Relaxed structures: SnSb2S2Te2

In SnSb2S2Te2, every Sn atom was replaced by Ge or Pb. Each began in the structure of SnSb2S2Te2, and the atoms and the lattice relaxed within its symmetry.

SnSb2S2Te2 (R3m), unstable to distortion according to a learned potential, relaxed in rev-vdW-DF2 (VASP):
{"group": "R3m", "cell": {"a": 4.184, "c": 38.488}, "sites": [["S", "3a", 0, 0, 0.283], ["S", "3a", 0, 0, 0.4414], ["Sb", "3a", 0, 0, 0.1392], ["Sb", "3a", 0, 0, 0.861], ["Sn", "3a", 0, 0, 0.9953], ["Te", "3a", 0, 0, 0.5739], ["Te", "3a", 0, 0, 0.7063]]}

GeSb2S2Te2 (R3m), relaxed in rev-vdW-DF2 (VASP):
{"group": "R3m", "cell": {"a": 4.095, "c": 38.123}, "sites": [["Ge", "3a", 0, 0, 0.9968], ["S", "3a", 0, 0, 0.285], ["S", "3a", 0, 0, 0.4375], ["Sb", "3a", 0, 0, 0.1386], ["Sb", "3a", 0, 0, 0.8619], ["Te", "3a", 0, 0, 0.5769], ["Te", "3a", 0, 0, 0.7032]]}

GeSb2S2Te2 (R3m), held on the lattice of SnSb2S2Te2, relaxed in rev-vdW-DF2 (VASP):
{"group": "R3m", "cell": {"a": 4.184, "c": 38.491}, "sites": [["Ge", "3a", 0, 0, 0.004], ["S", "3a", 0, 0, 0.5594], ["S", "3a", 0, 0, 0.7169], ["Sb", "3a", 0, 0, 0.1374], ["Sb", "3a", 0, 0, 0.86], ["Te", "3a", 0, 0, 0.2986], ["Te", "3a", 0, 0, 0.4237]]}
